Relaxed structures: CdP2SnS6

Sheets with different numbers of (0001) layers were taken from layered CdP2SnS6, stacked as in the bulk. Each sheet stands free in vacuum, and its atoms and in-plane lattice relaxed.

CdP2SnS6 (R-3), relaxed in rev-vdW-DF2 (VASP):
{"group": "R-3", "cell": {"a": 6.427, "c": 38.699}, "sites": [["Cd", "6c", 0, 0, 0.0902], ["P", "6c", 0, 0, 0.2211], ["P", "6c", 0, 0, 0.2795], ["S", "18f", 0.0039, 0.6097, 0.3724], ["S", "18f", 0.0106, 0.7007, 0.2055], ["Sn", "6c", 0, 0, 0.4099]]}

A sheet of CdP2SnS6 (R-3), 1 layer, relaxed in rev-vdW-DF2 (VASP):
10
Lattice="6.4247 0 0 -3.2123 5.5639 0 0 0 16.4384" pbc="T T F"
S 2.001 0.316 6.495
S 5.15 1.575 6.495
S 2.485 3.673 6.495
P 3.212 1.855 7.074
Sn 0 3.709 8.021
Cd 0 0 8.41
P 3.212 1.855 9.336
S 4.186 0.16 9.943
S 1.258 1.859 9.943
S 4.193 3.545 9.943

A sheet of CdP2SnS6 (R-3), 2 layers, relaxed in rev-vdW-DF2 (VASP):
20
Lattice="6.4172 0 0 -3.2086 5.5575 0 0 0 22.9009" pbc="T T F"
S 1.952 0.346 6.498
S 5.141 1.518 6.498
S 2.532 3.693 6.498
P 3.209 1.852 7.062
Sn 0 3.705 7.937
Cd 0 0 8.49
P 3.209 1.852 9.323
S 4.126 0.123 9.933
S 1.252 1.923 9.933
S 4.248 3.511 9.933
S -0.917 1.73 12.968
S 2.169 3.898 12.968
S -1.252 5.487 12.968
P 0 0 13.578
Cd 3.209 1.852 14.411
Sn 0 3.705 14.964
P 0 0 15.839
S 4.485 0.335 16.403
S 1.256 1.506 16.403
S 3.885 3.716 16.403

A sheet of CdP2SnS6 (R-3), 3 layers, relaxed in rev-vdW-DF2 (VASP):
30
Lattice="6.4275 0 0 -3.2137 5.5663 0 0 0 29.3776" pbc="T T F"
S 1.958 0.349 6.521
S 5.147 1.521 6.521
S 2.537 3.697 6.521
P 3.214 1.855 7.083
Sn 0 3.711 7.957
Cd 0 0 8.51
P 3.214 1.855 9.341
S 4.131 0.125 9.95
S 1.257 1.926 9.95
S 4.254 3.515 9.95
S -0.924 1.727 12.963
S 2.18 3.902 12.963
S -1.256 5.503 12.963
P 0 0 13.569
Cd 3.214 1.855 14.413
Sn 0 3.711 14.951
P 0 0 15.828
S 4.492 0.32 16.397
S 1.245 1.516 16.397
S 3.904 3.73 16.397
S -1.141 2.125 19.409
S 1.943 3.516 19.409
S -0.803 5.491 19.409
P 0 3.711 20.012
Sn 0 0 21.053
Cd 3.214 1.855 21.223
P 0 3.711 22.275
S 1.044 2.059 22.875
S -1.953 3.633 22.875
S 0.909 5.442 22.875
